Relaxed structures: Cu2In2SeS3

In Cu2In2SeS3, every Cu atom was replaced by Li, Ag or Au. Each began in the structure of Cu2In2SeS3, and the atoms and the lattice relaxed within its symmetry.

Cu2In2SeS3 (C2), relaxed in r2SCAN+D3(BJ)-ATM:
{"group": "C2", "cell": {"a": 12.518, "b": 5.571, "c": 5.564, "beta": 116.3}, "sites": [["Cu", "4c", 0.1325, 0.8855, 0.8985], ["In", "4c", 0.1263, 0.3661, 0.3718], ["S", "2a", 0, 0.0937, 0], ["S", "4c", 0.25, 0.6221, 0.2239], ["Se", "2b", 0, 0.659, 0.5]]}

Li2In2SeS3 (C2), relaxed in PBEsol:
{"group": "C2", "cell": {"a": 12.645, "b": 5.696, "c": 5.777, "beta": 116.86}, "sites": [["In", "4c", 0.1254, 0.6319, 0.879], ["Li", "4c", 0.1324, 0.1164, 0.3686], ["S", "2a", 0, 0.8866, 0], ["S", "4c", 0.2496, 0.8799, 0.7475], ["Se", "2b", 0, 0.357, 0.5]]}

Li2In2SeS3 (C2), relaxed in r2SCAN+D3(BJ)-ATM:
{"group": "C2", "cell": {"a": 12.668, "b": 5.705, "c": 5.769, "beta": 116.82}, "sites": [["In", "4c", 0.1257, 0.632, 0.8797], ["Li", "4c", 0.1317, 0.1167, 0.3691], ["S", "2a", 0, 0.8859, 0], ["S", "4c", 0.2497, 0.8791, 0.7473], ["Se", "2b", 0, 0.3587, 0.5]]}

Ag2In2SeS3 (C2), relaxed in r2SCAN+D3(BJ)-ATM:
{"group": "C2", "cell": {"a": 12.845, "b": 5.888, "c": 5.974, "beta": 117.32}, "sites": [["Ag", "4c", 0.1344, 0.1166, 0.3656], ["In", "4c", 0.1252, 0.6307, 0.8774], ["S", "2a", 0, 0.8668, 0], ["S", "4c", 0.2483, 0.8829, 0.7638], ["Se", "2b", 0, 0.3728, 0.5]]}

Au2In2SeS3 (C2), relaxed in PBEsol:
{"group": "C2", "cell": {"a": 12.216, "b": 5.93, "c": 5.917, "beta": 117.36}, "sites": [["Au", "4c", 0.1283, 0.8839, 0.7202], ["In", "4c", 0.1359, 0.3593, 0.3491], ["S", "2b", 0, 0.5813, 0.5], ["S", "4c", 0.2338, 0.6755, 0.2264], ["Se", "2a", 0, 0.0813, 0]]}

Au2In2SeS3 (C2), relaxed in r2SCAN+D3(BJ)-ATM:
{"group": "C2", "cell": {"a": 12.517, "b": 5.94, "c": 6.065, "beta": 118.58}, "sites": [["Au", "4c", 0.1312, 0.1299, 0.2024], ["In", "4c", 0.1323, 0.6133, 0.8494], ["S", "2a", 0, 0.8275, 0], ["S", "4c", 0.2341, 0.9222, 0.7367], ["Se", "2b", 0, 0.3418, 0.5]]}
